Relaxed structures from a DFT study of interstitial F in SnO2 (P42/mnm)

They can include metastable forms and reference structures, such as a clean host or a free molecule. Learned potentials proposed many of the starting structures, and made any amorphous part.

A periodic cell (FO96Sn48, charge +1), relaxed in r2SCAN:
145
Lattice="-9.5187 -9.5187 0 9.5187 -9.5187 0 0 -9.5187 9.6027" pbc="T T T"
O 3.31 -15.723 0.002
O 3.305 -10.978 0.001
O -3.312 -8.05 -0.001
Sn -0.023 -4.74 0.014
Sn 4.726 -4.735 0.01
O 1.44 -3.28 0.02
Sn -9.369 -9.526 0.089
O -0.978 -1.83 0.409
O -0.912 -18.146 1.583
Sn -2.377 -16.673 1.585
Sn 2.382 -16.641 1.611
O -3.833 -15.213 1.579
O 0.919 -15.203 1.596
O -5.685 -13.356 1.615
O -0.936 -13.361 1.588
O 3.858 -13.345 1.602
Sn -7.112 -11.902 1.621
Sn -2.39 -11.898 1.585
Sn 2.381 -11.9 1.594
O 5.723 -10.454 1.586
O -3.847 -10.441 1.592
O 0.926 -10.443 1.586
O -5.695 -8.584 1.597
O -0.929 -8.587 1.581
O 3.86 -8.601 1.584
Sn -2.376 -7.128 1.599
Sn 2.391 -7.145 1.59
O -3.82 -5.662 1.598
O 0.937 -5.687 1.594
Sn 7.082 -11.989 1.704
O -8.433 -10.343 1.687
O -0.991 -3.948 1.662
O -1.456 -20.514 3.242
Sn -0.007 -19.043 3.233
O -3.287 -17.599 3.186
O 1.428 -17.551 3.21
O -6.209 -15.746 3.195
O -1.452 -15.748 3.184
O 3.292 -15.729 3.208
Sn -4.749 -14.296 3.198
Sn -0.01 -14.275 3.195
Sn 4.748 -14.308 3.209
O -8.078 -12.824 3.197
O -3.31 -12.825 3.181
O 1.458 -12.831 3.189
O -6.186 -10.996 3.223
O -1.458 -10.96 3.17
O 3.321 -10.984 3.19
Sn -4.768 -9.513 3.195
Sn -0.007 -9.507 3.163
Sn 4.773 -9.531 3.191
O -3.309 -8.063 3.198
O 1.457 -8.069 3.187
O -1.446 -6.251 3.224
Sn 0.015 -4.798 3.219
O 6.181 -12.849 3.283
O 0.945 -10.462 4.736
Sn -2.366 -21.418 4.846
O 0.922 -19.965 4.817
O -0.93 -18.115 4.816
O 3.827 -18.087 4.792
Sn -2.379 -16.661 4.797
Sn 2.355 -16.645 4.809
O -3.836 -15.217 4.794
O 0.913 -15.18 4.808
O 5.665 -15.225 4.823
O -5.694 -13.374 4.79
O 3.817 -13.362 4.793
O 8.595 -13.371 4.814
O -0.935 -13.334 4.788
Sn -7.149 -11.913 4.801
Sn -2.387 -11.875 4.756
Sn 2.39 -11.909 4.786
O -3.836 -10.42 4.796
O 5.685 -10.45 4.807
O -0.911 -8.605 4.804
O 3.837 -8.603 4.789
Sn -2.387 -7.157 4.808
Sn 2.382 -7.157 4.789
O 0.928 -5.708 4.819
O -3.317 -12.834 6.33
Sn 0.062 -9.584 6.32
Sn 0.001 -23.797 6.408
O 1.456 -22.352 6.408
O -1.45 -20.493 6.43
O 3.275 -20.487 6.383
Sn -4.764 -19.035 6.398
Sn 0.003 -19.037 6.414
Sn 4.717 -19.024 6.385
O -3.311 -17.577 6.399
O 1.445 -17.572 6.409
O 6.248 -17.614 6.437
O -6.213 -15.746 6.385
O -1.464 -15.722 6.397
O 3.286 -15.717 6.403
O 8.049 -15.733 6.413
Sn -4.77 -14.29 6.386
Sn -0.023 -14.257 6.402
Sn 4.725 -14.252 6.393
O 1.422 -12.782 6.402
O 6.2 -12.822 6.418
O 3.272 -10.957 6.403
O -1.462 -10.943 6.363
O 1.453 -8.087 6.404
O 5.567 -20.026 7.942
F 8.718 -17.922 7.926
Sn -2.454 -11.923 7.913
O 0.93 -24.725 7.997
O -0.942 -22.886 8.008
O 3.848 -22.867 7.991
Sn -2.391 -21.417 8.014
Sn 2.386 -21.413 7.998
O -3.847 -19.961 8.001
O 0.928 -19.964 8.004
O -5.694 -18.11 7.999
O -0.928 -18.109 8.001
O 3.833 -18.086 8.001
Sn -2.381 -16.654 7.998
Sn -7.117 -16.636 7.99
Sn 2.363 -16.638 8.004
Sn 7.047 -16.55 7.993
O -3.827 -15.181 7.996
O 0.909 -15.168 8.007
O 5.629 -15.152 8.001
O -0.951 -13.314 8.001
O 3.806 -13.338 8.003
Sn 2.366 -11.896 8.006
O 0.883 -10.401 8.013
O 7.781 -19.907 9.125
O 1.453 -27.054 9.585
O -1.44 -25.281 9.579
Sn 0.008 -23.793 9.599
O -3.324 -22.341 9.601
O 1.464 -22.347 9.596
O 6.237 -22.293 9.596
O -6.234 -20.478 9.595
O -1.459 -20.491 9.599
Sn 4.767 -19.057 9.582
Sn -4.762 -19.025 9.599
Sn 0 -19.037 9.592
O 1.454 -17.58 9.598
O 6.231 -17.588 9.555
O -1.461 -15.727 9.594
O 3.299 -15.722 9.599
Sn -4.753 -14.265 9.597

A periodic cell (FO96Sn48, atomic moments summing to 0.9 μB), relaxed in r2SCAN:
145
Lattice="-9.5187 -9.5187 0 9.5187 -9.5187 0 0 -9.5187 9.6027" pbc="T T T"
O -1.446 -15.731 0
Sn -0.003 -14.266 0
O -3.311 -12.825 0
O 1.45 -12.813 0
O -6.006 -11.213 0
O -1.463 -10.967 0
O 3.304 -10.973 0
O 8.043 -10.976 -0.001
F -7.189 -9.455 0.014
Sn -4.778 -9.488 0.001
Sn -0.004 -9.515 0
Sn 4.76 -9.52 0
O -3.293 -8.064 -0.001
O 1.453 -8.063 0
O 6.22 -8.068 0
O -6.207 -6.22 -0.001
O -1.461 -6.214 0
O 3.306 -6.221 0
Sn -4.75 -4.754 0
Sn -0.012 -4.763 0
Sn 4.759 -4.766 0
O -3.304 -3.304 0
O 1.447 -3.305 -0.001
Sn 0.008 -0.041 0.001
O -0.926 -18.135 1.598
Sn -2.37 -16.665 1.598
Sn 2.393 -16.616 1.621
O -3.827 -15.211 1.599
O 0.946 -15.153 1.616
O -5.702 -13.394 1.614
O 3.828 -13.358 1.598
O -0.934 -13.342 1.599
Sn -7.15 -11.932 1.614
Sn -2.392 -11.889 1.598
Sn 2.378 -11.897 1.6
Sn 7.139 -11.896 1.605
O -8.69 -10.551 1.635
O -3.837 -10.422 1.6
O 0.922 -10.443 1.599
O 5.681 -10.444 1.601
O -0.925 -8.592 1.602
O 3.835 -8.592 1.599
O -5.6 -8.492 1.633
Sn -2.386 -7.142 1.604
Sn 2.379 -7.138 1.599
O -3.837 -5.682 1.605
O 0.926 -5.68 1.598
O -0.928 -3.836 1.605
O -1.48 -20.487 3.218
Sn -0.01 -19.049 3.206
O -3.298 -17.583 3.2
O 1.467 -17.599 3.179
O -6.216 -15.743 3.205
O -1.447 -15.733 3.194
O 3.294 -15.709 3.225
Sn -4.756 -14.293 3.202
Sn -0.007 -14.259 3.204
Sn 4.76 -14.27 3.204
O -8.054 -12.845 3.22
O -3.313 -12.822 3.195
O 1.453 -12.81 3.207
O 6.209 -12.823 3.2
O -6.23 -10.953 3.181
O -1.463 -10.971 3.2
O 3.307 -10.97 3.199
Sn -4.753 -9.507 3.207
Sn -0.004 -9.521 3.199
Sn 4.761 -9.514 3.199
O -3.284 -8.067 3.218
O 1.45 -8.066 3.198
O -1.453 -6.213 3.199
Sn -0.002 -4.764 3.203
O 0.926 -19.962 4.805
O -0.915 -18.107 4.8
O 3.83 -18.11 4.806
Sn -2.369 -16.653 4.797
Sn 2.367 -16.665 4.803
O -3.828 -15.201 4.803
O 0.913 -15.211 4.796
O 5.691 -15.201 4.8
O -0.934 -13.352 4.804
O 8.585 -13.352 4.799
O -5.674 -13.342 4.796
O 3.844 -13.343 4.807
Sn -7.13 -11.889 4.801
Sn -2.393 -11.901 4.796
Sn 2.388 -11.89 4.802
Sn 7.125 -11.901 4.807
O -3.846 -10.447 4.801
O 0.926 -10.443 4.798
O 5.672 -10.446 4.803
O -0.915 -8.588 4.803
O 3.83 -8.591 4.798
Sn -2.368 -7.134 4.806
Sn 2.367 -7.146 4.799
O 0.913 -5.692 4.807
Sn -0.007 -23.777 6.399
O 1.453 -22.328 6.396
O -1.463 -20.49 6.402
O 3.307 -20.488 6.404
Sn -4.754 -19.026 6.396
Sn -0.005 -19.04 6.404
Sn 4.761 -19.033 6.404
O -3.286 -17.584 6.386
O 1.45 -17.585 6.404
O 6.22 -17.582 6.402
O -6.223 -15.71 6.378
O -1.453 -15.732 6.403
O 3.303 -15.743 6.397
O 8.072 -15.732 6.41
Sn -4.759 -14.27 6.398
Sn -0.002 -14.283 6.4
Sn 4.763 -14.293 6.401
O -3.31 -12.822 6.402
O 1.464 -12.844 6.383
O 6.205 -12.822 6.409
O -1.478 -10.97 6.387
O 3.29 -10.955 6.42
Sn -0.009 -9.529 6.397
O 1.465 -8.078 6.422
O 0.945 -24.672 7.987
O -0.934 -22.861 8.004
O 3.828 -22.877 8.004
Sn -2.393 -21.407 8.005
Sn 2.378 -21.415 8.003
O 0.922 -19.961 8.004
O 5.681 -19.963 8.001
O -3.837 -19.94 8.003
O -0.925 -18.11 8.001
O 3.835 -18.111 8.004
O 8.592 -18.136 8.005
O -5.609 -18.018 7.972
Sn -2.385 -16.66 7.999
Sn 2.379 -16.657 8.003
Sn 7.149 -16.665 8.005
Sn -7.126 -16.615 7.98
O -3.837 -15.201 7.998
O 0.926 -15.199 8.004
O 5.691 -15.211 8.005
O -0.928 -13.355 7.998
O 3.817 -13.394 7.989
Sn -2.38 -11.896 7.998
Sn 2.37 -11.932 7.989
O 0.839 -10.542 7.97
O 1.194 -26.801 9.602

A periodic cell (FO96Sn48, charge +2, atomic moments summing to 0.9 μB), relaxed in r2SCAN:
145
Lattice="-9.5187 -9.5187 0 9.5187 -9.5187 0 0 -9.5187 9.6027" pbc="T T T"
O 3.283 -15.752 0.005
Sn -4.796 -14.233 0.017
O 1.473 -12.832 0.003
O -6.253 -10.935 0.016
Sn -4.755 -9.515 0.009
O 3.304 -6.192 0.004
Sn -0.008 -4.75 0.003
O 1.409 -3.232 0.014
F -7.857 -8.21 0.116
Sn 0.025 -0.212 0.147
O -0.877 -18.132 1.618
Sn -2.382 -16.698 1.608
O 0.917 -15.275 1.569
O -3.811 -15.208 1.573
O -5.675 -13.359 1.623
O -0.929 -13.398 1.586
O 3.828 -13.376 1.601
Sn -7.104 -11.924 1.63
Sn -2.376 -11.906 1.593
Sn 2.389 -11.897 1.599
Sn 7.115 -11.907 1.618
O -3.841 -10.45 1.6
O 0.928 -10.447 1.584
O 5.696 -10.427 1.595
O -5.668 -8.571 1.62
O -0.936 -8.588 1.572
O 3.848 -8.584 1.592
Sn -2.386 -7.135 1.592
Sn 2.38 -7.132 1.592
O -3.858 -5.695 1.599
O 0.929 -5.664 1.597
O -0.931 -3.817 1.603
Sn 2.492 -16.575 1.702
O -8.535 -10.457 1.709
O -1.445 -20.478 3.202
O -3.295 -17.597 3.207
O 1.477 -17.553 3.208
O -1.441 -15.765 3.187
O -6.208 -15.735 3.19
Sn -4.734 -14.302 3.205
Sn 0.003 -14.302 3.198
Sn 4.794 -14.256 3.208
O 1.461 -12.851 3.182
O -8.056 -12.836 3.215
O -3.296 -12.833 3.188
O 6.218 -12.805 3.215
O -6.195 -10.986 3.218
O -1.45 -10.98 3.183
O 3.314 -10.983 3.19
Sn -4.745 -9.528 3.211
Sn -0.018 -9.507 3.151
Sn 4.753 -9.519 3.2
O -3.301 -8.06 3.199
O 1.446 -8.063 3.18
O -1.461 -6.207 3.191
Sn -0.004 -4.754 3.201
Sn 0.011 -19.011 3.268
O 3.335 -15.687 3.286
O 0.95 -10.455 4.718
Sn -2.364 -21.399 4.811
O 0.94 -19.959 4.829
O -0.914 -18.1 4.839
O 3.814 -18.129 4.797
Sn -2.375 -16.659 4.811
Sn 2.377 -16.661 4.845
O -3.813 -15.205 4.8
O 0.928 -15.199 4.811
O 5.703 -15.164 4.819
O -5.667 -13.358 4.793
O -0.927 -13.362 4.787
O 8.588 -13.358 4.808
O 3.837 -13.321 4.789
Sn -7.133 -11.914 4.809
Sn -2.375 -11.904 4.782
Sn 2.382 -11.909 4.783
O -3.815 -10.437 4.811
O 5.678 -10.444 4.803
O -0.915 -8.601 4.782
O 3.82 -8.597 4.799
Sn -2.376 -7.129 4.786
Sn 2.367 -7.146 4.771
O 0.901 -5.709 4.806
O -6.197 -15.723 6.342
Sn 0.068 -9.592 6.294
Sn -0.006 -23.808 6.401
O 1.457 -22.364 6.408
O -1.446 -20.493 6.416
O 3.308 -20.513 6.408
Sn -4.763 -19.038 6.398
Sn 0.011 -19.042 6.428
Sn 4.733 -19.047 6.395
O -3.315 -17.58 6.406
O 1.46 -17.582 6.43
O 6.124 -17.531 6.356
O -1.46 -15.723 6.409
O 3.305 -15.71 6.417
O 8.048 -15.748 6.429
Sn -4.742 -14.268 6.388
Sn -0.008 -14.267 6.403
Sn 4.719 -14.218 6.385
O -3.298 -12.819 6.388
O 1.418 -12.769 6.403
O 6.208 -12.804 6.406
O -1.422 -10.991 6.388
O 3.253 -10.933 6.4
O 1.442 -8.065 6.42
O 8.257 -18.224 7.743
Sn -7.056 -16.596 7.936
Sn 6.928 -16.555 7.946
O 0.963 -24.738 8.018
O -0.933 -22.904 8.008
O 3.824 -22.899 7.996
Sn -2.385 -21.412 8.004
Sn 2.384 -21.428 8.001
O -3.858 -19.962 8.005
O 0.934 -19.973 8.011
O 5.698 -19.948 7.988
O -5.714 -18.111 8.011
O -0.926 -18.114 8.009
O 3.851 -18.092 8.006
Sn -2.379 -16.657 8.002
Sn 2.378 -16.639 8.015
O -3.859 -15.216 7.999
O 0.932 -15.171 8.007
O 5.612 -15.106 8.004
O -0.928 -13.334 8.006
O 3.805 -13.312 8.008
Sn -2.4 -11.91 7.984
Sn 2.367 -11.873 8.007
O 0.888 -10.367 8.027
O -0.316 -27.076 8.571
O -1.463 -25.28 9.55
Sn 0.031 -23.78 9.597
O -3.311 -22.339 9.601
O 6.206 -22.333 9.601
O -1.447 -20.507 9.599
O 3.319 -20.51 9.597
O 8.022 -20.5 9.601
Sn 0.006 -19.039 9.594
Sn 4.751 -19.046 9.597
O -3.317 -17.575 9.597
O 1.458 -17.576 9.602
O 6.234 -17.583 9.574
O -1.47 -15.717 9.6
Sn -4.754 -14.271 9.599

A periodic cell (FO96Sn48, charge -1), relaxed in r2SCAN:
145
Lattice="-9.5187 -9.5187 0 9.5187 -9.5187 0 0 -9.5187 9.6027" pbc="T T T"
Sn -0.005 -19.038 0.009
O 1.447 -17.58 0.004
O -1.458 -15.743 0.003
O 3.299 -15.731 0.004
O 1.455 -12.829 0.003
O 6.214 -12.821 -0.001
O 3.303 -10.976 0.001
O -6.303 -10.946 0.037
Sn -4.796 -9.548 0.009
Sn 0.039 -9.479 0.017
Sn 4.757 -9.52 0.007
O -1.513 -6.182 0.005
O 1.576 -8.114 0.053
O -0.936 -18.112 1.61
Sn -2.39 -16.654 1.597
Sn 2.372 -16.656 1.603
O -3.838 -15.189 1.603
O 0.92 -15.2 1.597
O 3.833 -13.361 1.593
O -5.694 -13.339 1.588
O -0.916 -13.34 1.601
Sn -7.183 -11.911 1.609
Sn -2.369 -11.883 1.577
Sn 2.382 -11.904 1.601
Sn 7.147 -11.909 1.593
O -3.85 -10.452 1.603
O 0.926 -10.451 1.613
O 5.692 -10.453 1.603
O -8.622 -10.444 1.619
O -5.687 -8.588 1.607
O -0.911 -8.582 1.61
O 3.872 -8.596 1.625
Sn -2.395 -7.156 1.584
Sn 2.434 -7.127 1.61
O -3.855 -5.707 1.602
O 0.938 -5.703 1.582
O -0.919 -3.848 1.604
O -1.453 -20.507 3.192
Sn -0.016 -19.032 3.224
O -3.311 -17.576 3.196
O 1.435 -17.572 3.199
O -6.2 -15.72 3.217
O -1.453 -15.734 3.194
O 3.294 -15.736 3.206
Sn 0 -14.278 3.198
Sn 4.749 -14.285 3.197
Sn -4.77 -14.234 3.196
O -8.078 -12.837 3.215
O -3.303 -12.797 3.182
O 1.456 -12.825 3.202
O 6.201 -12.829 3.185
O -6.228 -10.979 3.198
O -1.454 -10.963 3.193
O 3.32 -10.99 3.202
Sn -4.767 -9.53 3.203
Sn 0.006 -9.51 3.206
Sn 4.78 -9.539 3.22
O -3.311 -8.077 3.195
O 1.469 -8.06 3.198
O -1.457 -6.249 3.181
Sn 0.015 -4.813 3.189
O 8.548 -13.472 4.746
Sn 2.361 -21.399 4.809
O -3.775 -19.949 4.832
O 0.942 -19.913 4.81
O -0.986 -18.132 4.827
O 3.842 -18.114 4.797
Sn 2.374 -16.672 4.808
Sn -2.413 -16.63 4.791
O 0.924 -15.204 4.798
O 5.678 -15.207 4.796
O -3.812 -15.127 4.766
O -0.925 -13.351 4.797
O 3.827 -13.356 4.798
O -5.69 -13.333 4.812
Sn -2.38 -11.896 4.793
Sn 2.374 -11.895 4.804
Sn 7.166 -11.949 4.782
O -3.839 -10.447 4.804
O 0.916 -10.444 4.799
O -0.925 -8.593 4.806
O 3.818 -8.635 4.801
Sn 2.389 -7.154 4.808
Sn -2.382 -7.14 4.794
O 0.931 -5.705 4.812
O -1.145 -20.857 6.302
Sn -0.023 -23.777 6.4
O 1.463 -22.358 6.4
O 3.299 -20.49 6.413
Sn -4.728 -19.036 6.429
Sn 4.753 -19.036 6.405
O 1.481 -17.624 6.382
O 6.214 -17.587 6.397
O -3.546 -17.327 6.352
O -6.217 -15.731 6.402
O -1.458 -15.737 6.383
O 3.301 -15.736 6.404
O 8.063 -15.745 6.399
Sn -4.747 -14.293 6.405
Sn -0.002 -14.284 6.399
Sn 4.754 -14.274 6.401
O -3.306 -12.818 6.396
O 1.448 -12.824 6.402
O 6.205 -12.816 6.388
O -1.457 -10.973 6.397
O 3.269 -10.947 6.384
Sn -0.001 -9.521 6.407
O 1.457 -8.072 6.41
Sn -0.088 -19.041 6.451
F -2.236 -19.072 7.254
O 0.918 -24.722 7.998
O -0.957 -22.897 8.023
O 3.834 -22.873 8.002
Sn 2.369 -21.422 8.004
Sn -2.365 -21.337 7.953
O -4.125 -20.207 8.048
O 0.9 -19.974 8.02
O 5.684 -19.963 8.005
O -5.689 -18.107 8.02
O 3.844 -18.111 8.005
O 8.588 -18.115 8.007
Sn -7.142 -16.653 8.005
Sn -2.357 -16.726 7.975
Sn 2.356 -16.677 8.002
Sn 7.137 -16.657 7.998
O -3.806 -15.194 8.015
O 0.935 -15.191 8.004
O 5.687 -15.201 7.993
O -0.931 -13.356 7.992
O 3.824 -13.355 8.002
Sn -2.384 -11.901 7.996
Sn 2.385 -11.889 8.002
O 0.911 -10.447 8.007
O -0.547 -17.763 8.096
Sn -4.74 -23.779 9.594
Sn -0.012 -23.797 9.597
O -3.263 -22.345 9.586
O -1.465 -20.431 9.584
O -3.28 -17.649 9.578
O 6.212 -17.584 9.6
O 3.326 -15.723 9.591
Sn -4.749 -14.286 9.595
Sn -0.019 -14.291 9.596
O 1.433 -12.83 9.596
O -1.456 -10.977 9.597

A periodic cell (FO48Sn24, charge +1), relaxed in r2SCAN:
73
Lattice="9.5187 0 0 0 9.5187 0 0 0 9.6027" pbc="T T T"
O 3.32 3.341 0.029
Sn 4.787 4.781 0.045
O 1.544 6.137 0.043
O 6.221 6.239 0.05
O 8.003 8.14 0.04
Sn 4.762 0.034 0.058
O 1.431 1.496 0.082
O 6.228 1.48 0.059
O 8.081 3.31 0.066
Sn 0.01 4.778 0.056
O 3.3 8.1 0.088
O 0.748 8.26 1.331
Sn 2.429 2.453 1.613
O 8.598 5.711 1.648
Sn 7.122 7.157 1.637
O 8.6 0.935 1.681
O 3.844 0.991 1.685
Sn 7.135 2.414 1.667
O 0.929 3.836 1.683
O 5.685 3.848 1.667
O 3.863 5.64 1.66
Sn 2.465 7.079 1.658
O 5.687 8.636 1.656
O 1.442 9.262 2.191
O 1.445 6.271 3.249
Sn 4.767 0.018 3.265
O 6.237 1.468 3.273
O 3.302 3.308 3.262
O 8.073 3.328 3.271
Sn 4.782 4.789 3.272
Sn 9.514 4.803 3.264
O 6.219 6.243 3.259
O 3.438 7.962 3.27
O 8.042 8.06 3.251
Sn 9.35 0.033 3.352
F 1.327 1.712 3.384
O 3.777 0.95 4.837
O 8.584 0.998 4.912
Sn 7.114 2.438 4.875
O 0.953 3.899 4.873
O 5.655 3.863 4.873
O 3.799 5.666 4.868
O 8.591 5.723 4.858
Sn 2.38 7.176 4.857
Sn 7.123 7.167 4.869
O 5.693 8.648 4.876
O 0.919 8.653 4.863
Sn 2.472 2.531 4.954
O 1.475 1.511 6.442
O 8.069 8.107 6.449
Sn 0.031 0.028 6.468
Sn 4.739 0.042 6.466
O 6.18 1.508 6.462
O 3.348 3.362 6.545
O 8.047 3.363 6.458
Sn 4.769 4.83 6.481
Sn 9.51 4.811 6.469
O 1.451 6.261 6.465
O 6.224 6.25 6.458
O 3.294 8.1 6.458
O 8.588 0.993 8.013
O 3.809 0.951 8.076
Sn 2.355 2.401 8.077
Sn 7.125 2.429 8.053
O 0.901 3.843 8.052
O 5.704 3.885 8.06
O 8.602 5.736 8.076
O 3.868 5.753 8.073
Sn 2.377 7.175 8.072
Sn 7.135 7.186 8.05
O 0.925 8.646 8.064
O 5.664 8.624 8.054
Sn 9.444 0.091 9.601

A periodic cell (FO48Sn24, charge +2, net moment 1 μB), relaxed in HSE06:
73
Lattice="9.5187 0 0 0 9.5187 0 0 0 9.6027" pbc="T T T"
Sn 4.785 0.003 0.017
O 3.299 3.304 0.025
Sn 0.003 4.769 0.017
Sn 4.761 4.806 0.039
O 6.229 6.23 0.011
O 1.443 6.27 0.028
O 3.299 8.081 0.024
F 1.688 1.311 0.125
Sn 0.122 9.201 0.162
O 8.693 0.893 1.544
O 3.888 0.956 1.627
Sn 7.175 2.373 1.588
O 0.941 3.788 1.584
O 5.679 3.812 1.605
O 3.868 5.646 1.638
O 8.63 5.691 1.624
Sn 2.462 7.09 1.644
Sn 7.141 7.123 1.627
O 5.714 8.607 1.602
Sn 2.509 2.467 1.707
O 1.03 8.554 1.744
Sn 9.517 0.057 3.223
O 6.285 1.442 3.204
O 1.486 1.486 3.203
O 8.109 3.264 3.198
Sn 0.029 4.745 3.214
Sn 4.844 4.745 3.229
O 1.517 6.163 3.217
O 6.248 6.227 3.219
O 3.379 8.03 3.216
O 8.088 8.089 3.196
Sn 4.801 9.518 3.221
O 3.353 3.336 3.291
O 0.998 8.578 4.727
O 3.835 0.909 4.811
Sn 2.38 2.36 4.83
Sn 7.167 2.382 4.817
O 0.925 3.812 4.833
O 5.738 3.867 4.835
O 3.883 5.701 4.79
O 8.621 5.678 4.805
Sn 2.432 7.114 4.797
Sn 7.182 7.152 4.803
O 5.729 8.618 4.828
O 8.651 0.914 4.859
Sn 0.142 9.379 6.313
Sn 4.77 0.006 6.409
O 6.159 1.528 6.404
O 3.325 3.335 6.371
O 8.059 3.318 6.441
Sn 0.017 4.765 6.414
Sn 4.749 4.832 6.379
O 1.468 6.239 6.413
O 6.234 6.243 6.4
O 8.128 8.045 6.415
O 3.292 8.08 6.42
O 1.465 1.437 6.475
O 8.32 0.918 7.762
O 3.844 0.945 8.029
Sn 2.492 2.462 7.966
Sn 6.956 2.568 7.991
O 0.955 3.807 8.043
O 5.564 3.925 8.004
O 3.827 5.692 8.023
O 8.624 5.688 8.01
Sn 2.415 7.127 8.018
Sn 7.135 7.12 7.995
O 0.926 8.612 8.032
O 5.708 8.615 8.007
O 9.197 1.391 8.61
O 6.254 1.467 9.574
O 7.961 3.406 9.591
O 8.061 8.037 9.601

A periodic cell (FO48Sn24, charge +1), relaxed in HSE06:
73
Lattice="9.5187 0 0 0 9.5187 0 0 0 9.6027" pbc="T T T"
Sn 0.178 0.036 0.043
O 8.539 7.749 0.377
O 8.632 0.939 1.52
O 3.862 0.962 1.543
Sn 7.157 2.414 1.547
O 5.709 3.894 1.543
O 5.715 8.628 1.537
Sn 2.408 2.434 1.566
O 0.943 3.879 1.551
O 8.54 5.605 1.616
O 3.876 5.729 1.572
Sn 7.087 7.091 1.647
Sn 2.422 7.174 1.575
O 1.089 8.729 1.636
Sn 4.778 0.034 3.145
O 6.243 1.485 3.145
O 1.466 6.25 3.149
Sn 0 0.052 3.157
O 1.449 1.529 3.16
O 3.312 3.337 3.163
O 8.088 3.286 3.168
Sn 0.018 4.764 3.176
Sn 4.77 4.757 3.169
O 6.193 6.236 3.219
O 3.357 8.07 3.171
O 8.068 8.095 3.174
O 3.846 0.977 4.74
O 3.824 5.697 4.749
Sn 2.395 7.157 4.747
O 0.953 8.622 4.714
O 8.621 0.946 4.781
Sn 2.375 2.416 4.758
Sn 7.149 2.403 4.764
O 5.676 3.849 4.773
O 0.931 3.882 4.786
O 8.603 5.72 4.763
Sn 7.162 7.204 4.759
O 5.692 8.658 4.762
Sn 4.728 0.06 6.341
Sn 4.729 4.814 6.337
O 6.204 6.254 6.308
O 3.255 8.125 6.347
O 8.078 8.127 6.345
Sn 0.083 9.495 6.295
O 1.462 1.485 6.368
O 6.248 1.492 6.391
O 3.297 3.347 6.352
O 8.046 3.359 6.37
Sn 9.512 4.822 6.371
O 1.442 6.29 6.371
F 8.715 1.151 7.877
Sn 7.067 7.156 7.882
O 5.576 8.591 7.902
O 3.843 0.996 7.958
Sn 2.395 2.461 7.951
Sn 7.052 2.539 7.95
O 0.92 3.909 7.968
O 5.651 3.955 7.958
O 3.843 5.745 7.954
O 8.57 5.75 7.968
Sn 2.39 7.183 7.962
O 0.904 8.69 7.978
O 7.822 8.664 9.079
Sn 4.777 0.035 9.539
O 1.477 1.545 9.547
O 6.238 1.511 9.518
O 8.07 3.328 9.535
O 3.315 3.363 9.562
Sn 4.748 4.837 9.57
Sn 9.513 4.827 9.577
O 1.466 6.279 9.576
O 6.24 6.311 9.553
O 3.293 8.114 9.556

A periodic cell (FO48Sn24, net moment 1 μB), relaxed in HSE06:
73
Lattice="9.5187 0 0 0 9.5187 0 0 0 9.6027" pbc="T T T"
Sn 4.723 0.004 0.01
F 2.207 0.253 0.008
O 6.227 1.439 0.01
O 1.133 1.842 0.009
O 3.32 3.275 0.01
O 8.072 3.295 0.01
Sn 4.778 4.753 0.01
Sn 9.508 4.773 0.01
O 1.453 6.219 0.01
O 6.217 6.206 0.01
O 3.487 7.844 0.01
O 8.036 8.04 0.01
Sn 9.513 9.448 0.01
O 8.6 0.884 1.603
O 3.905 1.002 1.643
Sn 2.413 2.434 1.641
Sn 7.148 2.357 1.606
O 5.691 3.819 1.613
O 0.95 3.886 1.623
O 3.822 5.619 1.624
O 8.586 5.683 1.614
Sn 2.392 7.109 1.614
Sn 7.125 7.141 1.614
O 0.844 8.488 1.641
O 5.681 8.61 1.612
Sn 4.775 0.008 3.215
O 1.466 1.444 3.18
O 6.248 1.448 3.226
O 3.305 3.307 3.248
O 8.082 3.291 3.199
Sn 4.777 4.746 3.218
Sn 0 4.769 3.214
O 1.476 6.205 3.229
O 6.211 6.212 3.208
O 3.305 8.07 3.195
O 8.039 8.059 3.223
Sn 9.516 9.494 3.21
O 3.832 0.917 4.811
O 8.627 0.921 4.811
Sn 2.358 2.353 4.811
Sn 7.173 2.381 4.811
O 0.91 3.818 4.811
O 5.709 3.833 4.811
O 3.864 5.69 4.811
O 8.589 5.678 4.811
Sn 2.402 7.143 4.811
Sn 7.126 7.131 4.811
O 0.937 8.595 4.811
O 5.671 8.588 4.811
Sn 4.776 0.008 6.407
O 1.466 1.444 6.442
O 6.249 1.448 6.396
O 3.304 3.308 6.374
O 8.082 3.292 6.423
Sn 4.777 4.746 6.404
Sn 0.001 4.769 6.408
O 1.476 6.205 6.393
O 6.211 6.212 6.414
O 3.305 8.07 6.428
O 8.038 8.059 6.398
Sn 9.516 9.494 6.411
O 8.6 0.884 8.019
O 3.906 1.002 7.979
Sn 2.413 2.434 7.981
Sn 7.148 2.357 8.016
O 5.691 3.819 8.009
O 0.951 3.886 8
O 3.823 5.619 7.998
O 8.586 5.683 8.008
Sn 2.392 7.109 8.008
Sn 7.125 7.14 8.008
O 0.841 8.486 7.981
O 5.681 8.61 8.011
